Relaxed structures: Ba2Ca2Zn2AsPBi2

Hydrostatic pressure was applied to Ba2Ca2Zn2AsPBi2. The atoms and the lattice relaxed at each pressure.

Ba2Ca2Zn2AsPBi2 (Cm), relaxed in HSE06 (VASP):
{"group": "Cm", "cell": {"a": 18.331, "b": 4.495, "c": 7.181, "beta": 90.21}, "sites": [["As", "2a", 0.4481, 0, 0.5011], ["Ba", "2a", 0.1878, 0, 0.9894], ["Ba", "2a", 0.3111, 0.5, 0.4895], ["Bi", "2a", 0.1608, 0, 0.4718], ["Bi", "2a", 0.3385, 0.5, 0.9744], ["Ca", "2a", 0.0171, 0, 0.7163], ["Ca", "2a", 0.484, 0.5, 0.2125], ["P", "2a", 0.0504, 0.5, 0.0033], ["Zn", "2a", 0.0837, 0.5, 0.3563], ["Zn", "2a", 0.4185, 0, 0.8725]]}

Ba2Ca2Zn2AsPBi2 (Cm), relaxed in PBEsol (VASP):
{"group": "Cm", "cell": {"a": 18.087, "b": 4.442, "c": 7.084, "beta": 90.23}, "sites": [["As", "2a", 0.4477, 0, 0.4998], ["Ba", "2a", 0.1878, 0, 0.9905], ["Ba", "2a", 0.3108, 0.5, 0.4907], ["Bi", "2a", 0.1612, 0, 0.473], ["Bi", "2a", 0.338, 0.5, 0.9755], ["Ca", "2a", 0.017, 0, 0.7169], ["Ca", "2a", 0.4842, 0.5, 0.2126], ["P", "2a", 0.0507, 0.5, 0.0021], ["Zn", "2a", 0.0833, 0.5, 0.3542], ["Zn", "2a", 0.4193, 0, 0.8715]]}

Ba2Ca2Zn2AsPBi2 (Cm), at 1.5 GPa, relaxed in HSE06 (VASP):
{"group": "Cm", "cell": {"a": 18.124, "b": 4.452, "c": 7.088, "beta": 90.2}, "sites": [["As", "2a", 0.4478, 0, 0.4998], ["Ba", "2a", 0.1881, 0, 0.9889], ["Ba", "2a", 0.3108, 0.5, 0.4892], ["Bi", "2a", 0.1617, 0, 0.4732], ["Bi", "2a", 0.3376, 0.5, 0.9756], ["Ca", "2a", 0.0173, 0, 0.7171], ["Ca", "2a", 0.4839, 0.5, 0.213], ["P", "2a", 0.0508, 0.5, 0.0019], ["Zn", "2a", 0.0843, 0.5, 0.3563], ["Zn", "2a", 0.4178, 0, 0.8718]]}

Ba2Ca2Zn2AsPBi2 (Cm), at 1.5 GPa, relaxed in PBEsol (VASP):
{"group": "Cm", "cell": {"a": 17.89, "b": 4.4, "c": 6.998, "beta": 90.22}, "sites": [["As", "2a", 0.4474, 0, 0.4985], ["Ba", "2a", 0.1879, 0, 0.9902], ["Ba", "2a", 0.3106, 0.5, 0.4908], ["Bi", "2a", 0.1622, 0, 0.4744], ["Bi", "2a", 0.3371, 0.5, 0.977], ["Ca", "2a", 0.0172, 0, 0.7173], ["Ca", "2a", 0.4841, 0.5, 0.2128], ["P", "2a", 0.051, 0.5, 0.0006], ["Zn", "2a", 0.0839, 0.5, 0.3542], ["Zn", "2a", 0.4185, 0, 0.8712]]}

Ba2Ca2Zn2AsPBi2 (Cm), at 1.5 GPa, relaxed in r2SCAN (VASP):
{"group": "Cm", "cell": {"a": 18.11, "b": 4.447, "c": 7.092, "beta": 90.23}, "sites": [["As", "2a", 0.4479, 0, 0.5006], ["Ba", "2a", 0.1885, 0, 0.9882], ["Ba", "2a", 0.3102, 0.5, 0.4885], ["Bi", "2a", 0.1609, 0, 0.4723], ["Bi", "2a", 0.3384, 0.5, 0.9746], ["Ca", "2a", 0.0172, 0, 0.7177], ["Ca", "2a", 0.4839, 0.5, 0.2139], ["P", "2a", 0.0506, 0.5, 0.0028], ["Zn", "2a", 0.0831, 0.5, 0.356], ["Zn", "2a", 0.4193, 0, 0.8724]]}

Ba2Ca2Zn2AsPBi2 (Cm), at 3 GPa, relaxed in HSE06 (VASP):
{"group": "Cm", "cell": {"a": 17.945, "b": 4.414, "c": 7.009, "beta": 90.2}, "sites": [["As", "2a", 0.4475, 0, 0.4987], ["Ba", "2a", 0.1882, 0, 0.9886], ["Ba", "2a", 0.3106, 0.5, 0.4892], ["Bi", "2a", 0.1624, 0, 0.4744], ["Bi", "2a", 0.3369, 0.5, 0.9768], ["Ca", "2a", 0.0175, 0, 0.7175], ["Ca", "2a", 0.4838, 0.5, 0.2132], ["P", "2a", 0.0511, 0.5, 0.0006], ["Zn", "2a", 0.0847, 0.5, 0.3564], ["Zn", "2a", 0.4173, 0, 0.8716]]}

Ba2Ca2Zn2AsPBi2 (Cm), at 3 GPa, relaxed in PBEsol (VASP):
{"group": "Cm", "cell": {"a": 17.721, "b": 4.364, "c": 6.922, "beta": 90.2}, "sites": [["As", "2a", 0.4472, 0, 0.4972], ["Ba", "2a", 0.1879, 0, 0.99], ["Ba", "2a", 0.3105, 0.5, 0.491], ["Bi", "2a", 0.1629, 0, 0.4756], ["Bi", "2a", 0.3363, 0.5, 0.9785], ["Ca", "2a", 0.0173, 0, 0.7176], ["Ca", "2a", 0.4841, 0.5, 0.213], ["P", "2a", 0.0513, 0.5, 0.9992], ["Zn", "2a", 0.0844, 0.5, 0.3538], ["Zn", "2a", 0.4181, 0, 0.8711]]}

Ba2Ca2Zn2AsPBi2 (Cm), at 3 GPa, relaxed in r2SCAN (VASP):
{"group": "Cm", "cell": {"a": 17.935, "b": 4.41, "c": 7.016, "beta": 90.22}, "sites": [["As", "2a", 0.4476, 0, 0.4996], ["Ba", "2a", 0.1887, 0, 0.9882], ["Ba", "2a", 0.31, 0.5, 0.4888], ["Bi", "2a", 0.1616, 0, 0.4736], ["Bi", "2a", 0.3377, 0.5, 0.976], ["Ca", "2a", 0.0174, 0, 0.7184], ["Ca", "2a", 0.4838, 0.5, 0.2144], ["P", "2a", 0.0509, 0.5, 0.0017], ["Zn", "2a", 0.0838, 0.5, 0.355], ["Zn", "2a", 0.4186, 0, 0.8714]]}

Ba2Ca2Zn2AsPBi2 (Cm), at 4.5 GPa, relaxed in HSE06 (VASP):
{"group": "Cm", "cell": {"a": 17.786, "b": 4.382, "c": 6.941, "beta": 90.19}, "sites": [["As", "2a", 0.4473, 0, 0.4976], ["Ba", "2a", 0.1883, 0, 0.9884], ["Ba", "2a", 0.3104, 0.5, 0.4893], ["Bi", "2a", 0.1631, 0, 0.4753], ["Bi", "2a", 0.3362, 0.5, 0.9778], ["Ca", "2a", 0.0176, 0, 0.7177], ["Ca", "2a", 0.4838, 0.5, 0.2133], ["P", "2a", 0.0513, 0.5, 0.9995], ["Zn", "2a", 0.0852, 0.5, 0.3565], ["Zn", "2a", 0.4169, 0, 0.8716]]}

Ba2Ca2Zn2AsPBi2 (Cm), at 4.5 GPa, relaxed in PBEsol (VASP):
{"group": "Cm", "cell": {"a": 17.568, "b": 4.332, "c": 6.856, "beta": 90.19}, "sites": [["As", "2a", 0.447, 0, 0.4961], ["Ba", "2a", 0.1879, 0, 0.9899], ["Ba", "2a", 0.3105, 0.5, 0.4915], ["Bi", "2a", 0.1636, 0, 0.4766], ["Bi", "2a", 0.3356, 0.5, 0.9798], ["Ca", "2a", 0.0175, 0, 0.7177], ["Ca", "2a", 0.484, 0.5, 0.2129], ["P", "2a", 0.0515, 0.5, 0.9979], ["Zn", "2a", 0.0849, 0.5, 0.3538], ["Zn", "2a", 0.4176, 0, 0.8708]]}

Ba2Ca2Zn2AsPBi2 (Cm), at 4.5 GPa, relaxed in r2SCAN (VASP):
{"group": "Cm", "cell": {"a": 17.78, "b": 4.378, "c": 6.948, "beta": 90.23}, "sites": [["As", "2a", 0.4474, 0, 0.4986], ["Ba", "2a", 0.1887, 0, 0.9882], ["Ba", "2a", 0.3099, 0.5, 0.4889], ["Bi", "2a", 0.1622, 0, 0.4747], ["Bi", "2a", 0.3371, 0.5, 0.9769], ["Ca", "2a", 0.0175, 0, 0.7187], ["Ca", "2a", 0.4837, 0.5, 0.2145], ["P", "2a", 0.0511, 0.5, 0.0007], ["Zn", "2a", 0.0843, 0.5, 0.355], ["Zn", "2a", 0.4181, 0, 0.8707]]}

Ba2Ca2Zn2AsPBi2 (Cm), at 6 GPa, relaxed in HSE06 (VASP):
{"group": "Cm", "cell": {"a": 17.64, "b": 4.353, "c": 6.879, "beta": 90.18}, "sites": [["As", "2a", 0.4471, 0, 0.4966], ["Ba", "2a", 0.1883, 0, 0.9883], ["Ba", "2a", 0.3103, 0.5, 0.4895], ["Bi", "2a", 0.1636, 0, 0.476], ["Bi", "2a", 0.3356, 0.5, 0.9788], ["Ca", "2a", 0.0176, 0, 0.7178], ["Ca", "2a", 0.4838, 0.5, 0.2133], ["P", "2a", 0.0516, 0.5, 0.9984], ["Zn", "2a", 0.0855, 0.5, 0.3566], ["Zn", "2a", 0.4166, 0, 0.8716]]}

Ba2Ca2Zn2AsPBi2 (Cm), at 6 GPa, relaxed in PBEsol (VASP):
{"group": "Cm", "cell": {"a": 17.429, "b": 4.304, "c": 6.798, "beta": 90.19}, "sites": [["As", "2a", 0.4468, 0, 0.495], ["Ba", "2a", 0.1878, 0, 0.99], ["Ba", "2a", 0.3105, 0.5, 0.4919], ["Bi", "2a", 0.1642, 0, 0.4775], ["Bi", "2a", 0.335, 0.5, 0.9808], ["Ca", "2a", 0.0175, 0, 0.7175], ["Ca", "2a", 0.484, 0.5, 0.2127], ["P", "2a", 0.0517, 0.5, 0.9968], ["Zn", "2a", 0.0853, 0.5, 0.354], ["Zn", "2a", 0.4171, 0, 0.8708]]}

Ba2Ca2Zn2AsPBi2 (Cm), at 6 GPa, relaxed in r2SCAN (VASP):
{"group": "Cm", "cell": {"a": 17.64, "b": 4.348, "c": 6.887, "beta": 90.21}, "sites": [["As", "2a", 0.4472, 0, 0.4978], ["Ba", "2a", 0.1887, 0, 0.988], ["Ba", "2a", 0.3098, 0.5, 0.4891], ["Bi", "2a", 0.1627, 0, 0.4754], ["Bi", "2a", 0.3365, 0.5, 0.9779], ["Ca", "2a", 0.0176, 0, 0.7188], ["Ca", "2a", 0.4837, 0.5, 0.2144], ["P", "2a", 0.0513, 0.5, 0.9997], ["Zn", "2a", 0.0846, 0.5, 0.3551], ["Zn", "2a", 0.4178, 0, 0.8708]]}
